Relaxed structures: MoNi3

In MoNi3, one Mo atom in 6 was replaced by Co, W or Re. All runs used one cell of 24 atoms, in which the atoms and the lattice relaxed.

Co substituting for Mo in MoNi3 (P63/mmc), 1 in 6, spin-polarized, relaxed in r2SCAN:
{"group": "R32", "cell": {"a": 8.68, "c": 12.603}, "sites": [["Co", "3a", 0, 0, 0], ["Mo", "6c", 0, 0, 0.3318], ["Mo", "9e", 0, 0.3327, 0.5], ["Ni", "9d", 0, 0.5024, 0], ["Ni", "9e", 0, 0.8325, 0.5], ["Ni", "18f", 0.0007, 0.8331, 0.1651], ["Ni", "18f", 0.0011, 0.5007, 0.3345]]}

Co substituting for Mo in MoNi3 (P63/mmc), 1 in 6, spin-polarized, relaxed in PBEsol:
{"group": "R32", "cell": {"a": 8.658, "c": 12.524}, "sites": [["Co", "3a", 0, 0, 0], ["Mo", "6c", 0, 0, 0.3315], ["Mo", "9e", 0, 0.3326, 0.5], ["Ni", "9d", 0, 0.5023, 0], ["Ni", "9e", 0, 0.8328, 0.5], ["Ni", "18f", 0.0002, 0.834, 0.1642], ["Ni", "18f", 0.0003, 0.5003, 0.334]]}

Co substituting for Mo in MoNi3 (P63/mmc), 1 in 6, spin-polarized, relaxed in HSE06:
{"group": "R32", "cell": {"a": 8.641, "c": 12.675}, "sites": [["Co", "3a", 0, 0, 0], ["Mo", "6c", 0, 0, 0.3321], ["Mo", "9e", 0, 0.3327, 0.5], ["Ni", "9d", 0, 0.5017, 0], ["Ni", "9e", 0, 0.8333, 0.5], ["Ni", "18f", 0.0013, 0.8329, 0.1658], ["Ni", "18f", 0.0037, 0.501, 0.3342]]}

W substituting for Mo in MoNi3 (P63/mmc), 1 in 6, relaxed in r2SCAN:
{"group": "R32", "cell": {"a": 8.714, "c": 12.689}, "sites": [["Mo", "6c", 0, 0, 0.3333], ["Mo", "9e", 0, 0.3331, 0.5], ["Ni", "9d", 0, 0.5001, 0], ["Ni", "9e", 0, 0.8331, 0.5], ["Ni", "18f", 0.0001, 0.8332, 0.8337], ["Ni", "18f", 0.0003, 0.5003, 0.6667], ["W", "3a", 0, 0, 0]]}

W substituting for Mo in MoNi3 (P63/mmc), 1 in 6, relaxed in PBEsol:
{"group": "R32", "cell": {"a": 8.694, "c": 12.629}, "sites": [["Mo", "6c", 0, 0, 0.3334], ["Mo", "9e", 0, 0.3331, 0.5], ["Ni", "9d", 0, 0.4999, 0], ["Ni", "9e", 0, 0.8333, 0.5], ["Ni", "18f", 0.0001, 0.8333, 0.8336], ["Ni", "18f", 0.0002, 0.5, 0.6667], ["W", "3a", 0, 0, 0]]}

W substituting for Mo in MoNi3 (P63/mmc), 1 in 6, relaxed in HSE06:
{"group": "R32", "cell": {"a": 8.669, "c": 12.715}, "sites": [["Mo", "6c", 0, 0, 0.3332], ["Mo", "9e", 0, 0.3331, 0.5], ["Ni", "9d", 0, 0.4985, 0], ["Ni", "9e", 0, 0.8349, 0.5], ["Ni", "18f", 0, 0.8346, 0.8337], ["Ni", "18f", 0.0003, 0.4988, 0.6667], ["W", "3a", 0, 0, 0]]}

Re substituting for Mo in MoNi3 (P63/mmc), 1 in 6, relaxed in r2SCAN:
{"group": "R32", "cell": {"a": 8.716, "c": 12.644}, "sites": [["Mo", "6c", 0, 0, 0.3334], ["Mo", "9e", 0, 0.3321, 0.5], ["Ni", "9d", 0, 0.5011, 0], ["Ni", "9e", 0, 0.8322, 0.5], ["Ni", "18f", 0, 0.5006, 0.6662], ["Ni", "18f", 0.0003, 0.8349, 0.8346], ["Re", "3a", 0, 0, 0]]}

Re substituting for Mo in MoNi3 (P63/mmc), 1 in 6, relaxed in PBEsol:
{"group": "R32", "cell": {"a": 8.696, "c": 12.586}, "sites": [["Mo", "6c", 0, 0, 0.3334], ["Mo", "9e", 0, 0.3322, 0.5], ["Ni", "9d", 0, 0.5008, 0], ["Ni", "9e", 0, 0.8326, 0.5], ["Ni", "18f", 0.0001, 0.5004, 0.6663], ["Ni", "18f", 0.0003, 0.8349, 0.8344], ["Re", "3a", 0, 0, 0]]}

Re substituting for Mo in MoNi3 (P63/mmc), 1 in 6, relaxed in HSE06:
{"group": "R32", "cell": {"a": 8.672, "c": 12.666}, "sites": [["Mo", "6c", 0, 0, 0.3332], ["Mo", "9e", 0, 0.3318, 0.5], ["Ni", "9d", 0, 0.5001, 0], ["Ni", "9e", 0, 0.8334, 0.5], ["Ni", "18f", 0.0004, 0.8365, 0.8349], ["Ni", "18f", 0.0009, 0.499, 0.334], ["Re", "3a", 0, 0, 0]]}
